Trigonal AuAgCu2In2 from first principles

The starting structure is that of Cu2In (P6_3/mmc), with 1/4 of the Cu replaced by Au and 1/4 of the Cu replaced by Ag in one ordered arrangement.

How was it computed?
We optimised the atoms and lattice with plane-wave r2SCAN in VASP, keeping the symmetry. For comparison we relaxed it with PBEsol (VASP) and the machine-learned potential PET-OMat-S.

Computing times, on virtual CPUs of a shared Intel Xeon server
Method | k-points | One run
r2SCAN (VASP) | 9×9×6 | not given
r2SCAN (GPAW) | 9×9×6 | 2.1 min on 8 CPUs
PBEsol (VASP) | 9×9×6 | not given
revTPSS (VASP) | 9×9×6 | not given
OFR2 (VASP) | 9×9×6 | not given
HSE06 (VASP) | 8×8×6 | not given
PET-OMat-S | n/a | under 1 s on 1 CPU
One run is the wall time to compute the 6-atom cell from scratch, at fixed geometry with those k-points, plus any analysis of its bands, orbitals and charges, which differs between methods. HSE06 (VASP) takes its exact exchange from every second k-point along each axis.

A machine-learned potential finds that this structure, once disturbed, distorts and gains at least 26 meV per atom. The density of states is a broadened average over interpolated bands, and can be 20% or more from the value at the Fermi level itself.

What does the calculation predict?
Property | Method and value
Formation energy (eV/atom) | r2SCAN gives 0.005, PBEsol gives −0.001, PET-OMat-S gives 0.010
Volume per atom (Å³) | r2SCAN gives 16.91, PBEsol gives 16.48, PET-OMat-S gives 17.37
Density of states at E_F (states/eV per atom) | r2SCAN gives 0.22, PBEsol gives 0.23

It has no band gap in r2SCAN. It has none in HSE06 either.

What is known of its stability?
At 0 K, PET-OMat-S finds almost no stiffness against one strain.

Where are the atoms?
{"space_group": "P3m1 (No. 156)", "abc_angstrom": [4.562, 4.562, 5.628], "angles": [90, 90, 120], "sites": [["Cu", "1a", 0, 0, 0.0413], ["Cu", "1b", 0.3333, 0.6667, 0.6337], ["Ag", "1c", 0.6667, 0.3333, 0.3174], ["In", "1c", 0.6667, 0.3333, 0.8115], ["In", "1b", 0.3333, 0.6667, 0.1436], ["Au", "1a", 0, 0, 0.5525]]}